Relaxed structures: ScInN2

In ScInN2, every In atom was replaced by Al or Ga. Each began in the structure of ScInN2, and the atoms and the lattice relaxed within its symmetry.

ScInN2 (R-3m), relaxed in LDA (VASP):
{"group": "R-3m", "cell": {"a": 3.227, "c": 15.425}, "sites": [["In", "3b", 0, 0, 0.5], ["N", "6c", 0, 0, 0.2543], ["Sc", "3a", 0, 0, 0]]}

ScAlN2 (R-3m), relaxed in LDA (VASP):
{"group": "R-3m", "cell": {"a": 3.011, "c": 14.586}, "sites": [["Al", "3b", 0, 0, 0.5], ["N", "6c", 0, 0, 0.2435], ["Sc", "3a", 0, 0, 0]]}

ScGaN2 (R-3m), relaxed in LDA (VASP):
{"group": "R-3m", "cell": {"a": 3.084, "c": 14.64}, "sites": [["Ga", "3b", 0, 0, 0.5], ["N", "6c", 0, 0, 0.2467], ["Sc", "3a", 0, 0, 0]]}

ScGaN2 (R-3m), held on the lattice of ScInN2, relaxed in LDA (VASP):
{"group": "R-3m", "cell": {"a": 3.227, "c": 15.425}, "sites": [["Ga", "3b", 0, 0, 0.5], ["N", "6c", 0, 0, 0.2476], ["Sc", "3a", 0, 0, 0]]}
